Trigonal Ti2CoVSi2 from first principles

Ti2CoVSi2 was derived from Ti2CoNiSi2 (R3m; itself made from CoSi2 by substitution) by replacing Ni by V.

r2SCAN: meta-GGA DFT (our DFT code), gave the structure
PBEsol: plane-wave DFT (our DFT code), relaxed for itself
PBEsol+SOC: plane-wave DFT (VASP), at the r2SCAN geometry

Computing times, on virtual CPUs of a shared AMD EPYC server
Method | k-points | One run
r2SCAN (our DFT code) | 10×10×10 | 78 s on 2 CPUs
PBEsol (our DFT code) | 10×10×10 | 73 s on 1 CPU
PBEsol+SOC (VASP) | 10×10×10 | not given
MN15-L (VASP) | 10×10×10 | not given
LAK (VASP) | 10×10×10 | not given
One run is the wall time to compute the 6-atom cell from scratch, at fixed geometry with those k-points, plus any analysis of its bands, orbitals and charges, which differs between methods.

An atom moved by 1.5 Å as the cell relaxed, so its bonds may not be those that it was built with. r2SCAN tends to overstate a metal's moments. Bulk Ti2CoVSi2 was computed with parallel spins. At its relaxed geometry under PBEsol, the lower of two antiparallel starts ends within 15 meV per magnetic atom, so the true order is left open. That test may not hold for r2SCAN, which finds much larger moments.

data_Ti2CoVSi2
_symmetry_space_group_name_H-M 'R3m'
_symmetry_Int_Tables_number 160
_cell_length_a 4.05
_cell_length_b 4.05
_cell_length_c 18.117
_cell_angle_alpha 90
_cell_angle_beta 90
_cell_angle_gamma 120
loop_
_atom_site_label
_atom_site_fract_x
_atom_site_fract_y
_atom_site_fract_z
Si1 0 0 0.3533
Si2 0 0 0.1992
Ti1 0 0 0.785
Ti2 0 0 0.6206
Co1 0 0 0.4857
V1 0 0 0.0562

Property | r2SCAN | PBEsol | PBEsol+SOC
Formation energy (eV/atom) | −0.510 | −0.534 | n/a
Spin moment per atom (μB) | 0.28 | 0.23 | 0.25
Volume per atom (Å³) | 14.30 | 13.98 | n/a
Bulk modulus (GPa) | 150 | 158 | n/a

It has no band gap in r2SCAN, and the states at the Fermi level are mainly Ti d and V d. The hybrid HSE06 in our DFT code has no result, as its electronic state failed the program's own checks. The hybrid HISS in our DFT code has no result, as its electronic state failed the program's own checks.

At 0 K, PBEsol finds no imaginary vibration at the zone centre.